Relaxed structures: Sc2InSe

In Sc2InSe, every Sc atom was replaced by Y or Lu. Each began in the structure of Sc2InSe, and the atoms and the lattice relaxed within its symmetry.

Sc2InSe (R-3m), relaxed in r2SCAN+SOC (our DFT code):
{"group": "R-3m", "cell": {"a": 3.69, "c": 22.794}, "sites": [["In", "3a", 0, 0, 0], ["Sc", "6c", 0, 0, 0.2388], ["Se", "3b", 0, 0, 0.5]]}

Sc2InSe (R-3m), relaxed in MS-PBEl (VASP):
{"group": "R-3m", "cell": {"a": 3.688, "c": 23.106}, "sites": [["In", "3a", 0, 0, 0], ["Sc", "6c", 0, 0, 0.2391], ["Se", "3b", 0, 0, 0.5]]}

Y2InSe (R-3m), relaxed in PBEsol (our DFT code):
{"group": "R-3m", "cell": {"a": 3.892, "c": 23.423}, "sites": [["In", "3a", 0, 0, 0], ["Se", "3b", 0, 0, 0.5], ["Y", "6c", 0, 0, 0.2402]]}

Y2InSe (R-3m), relaxed in r2SCAN+SOC (our DFT code):
{"group": "R-3m", "cell": {"a": 3.983, "c": 23.264}, "sites": [["In", "3a", 0, 0, 0], ["Se", "3b", 0, 0, 0.5], ["Y", "6c", 0, 0, 0.2419]]}

Y2InSe (R-3m), relaxed in MS-PBEl (VASP):
{"group": "R-3m", "cell": {"a": 3.97, "c": 23.531}, "sites": [["In", "3a", 0, 0, 0], ["Se", "3b", 0, 0, 0.5], ["Y", "6c", 0, 0, 0.2416]]}

Lu2InSe (R-3m), relaxed in PBEsol (our DFT code):
{"group": "R-3m", "cell": {"a": 3.741, "c": 23.564}, "sites": [["In", "3a", 0, 0, 0], ["Lu", "6c", 0, 0, 0.2397], ["Se", "3b", 0, 0, 0.5]]}

Lu2InSe (R-3m), relaxed in r2SCAN+SOC (our DFT code):
{"group": "R-3m", "cell": {"a": 3.82, "c": 23.293}, "sites": [["In", "3a", 0, 0, 0], ["Lu", "6c", 0, 0, 0.2411], ["Se", "3b", 0, 0, 0.5]]}

Lu2InSe (R-3m), relaxed in MS-PBEl (VASP):
{"group": "R-3m", "cell": {"a": 3.79, "c": 23.685}, "sites": [["In", "3a", 0, 0, 0], ["Lu", "6c", 0, 0, 0.2411], ["Se", "3b", 0, 0, 0.5]]}

Lu2InSe (R-3m), held on the lattice of Sc2InSe, relaxed in r2SCAN (our DFT code):
{"group": "R-3m", "cell": {"a": 3.688, "c": 22.82}, "sites": [["In", "3a", 0, 0, 0], ["Lu", "6c", 0, 0, 0.2411], ["Se", "3b", 0, 0, 0.5]]}

Lu2InSe (R-3m), held on the lattice of Sc2InSe, relaxed in PBEsol (our DFT code):
{"group": "R-3m", "cell": {"a": 3.627, "c": 22.808}, "sites": [["In", "3a", 0, 0, 0], ["Lu", "6c", 0, 0, 0.2402], ["Se", "3b", 0, 0, 0.5]]}

Lu2InSe (R-3m), held on the lattice of Sc2InSe, relaxed in r2SCAN+SOC (our DFT code):
{"group": "R-3m", "cell": {"a": 3.69, "c": 22.794}, "sites": [["In", "3a", 0, 0, 0], ["Lu", "6c", 0, 0, 0.2411], ["Se", "3b", 0, 0, 0.5]]}

Lu2InSe (R-3m), held on the lattice of Sc2InSe, relaxed in MS-PBEl (VASP):
{"group": "R-3m", "cell": {"a": 3.688, "c": 23.107}, "sites": [["In", "3a", 0, 0, 0], ["Lu", "6c", 0, 0, 0.2405], ["Se", "3b", 0, 0, 0.5]]}
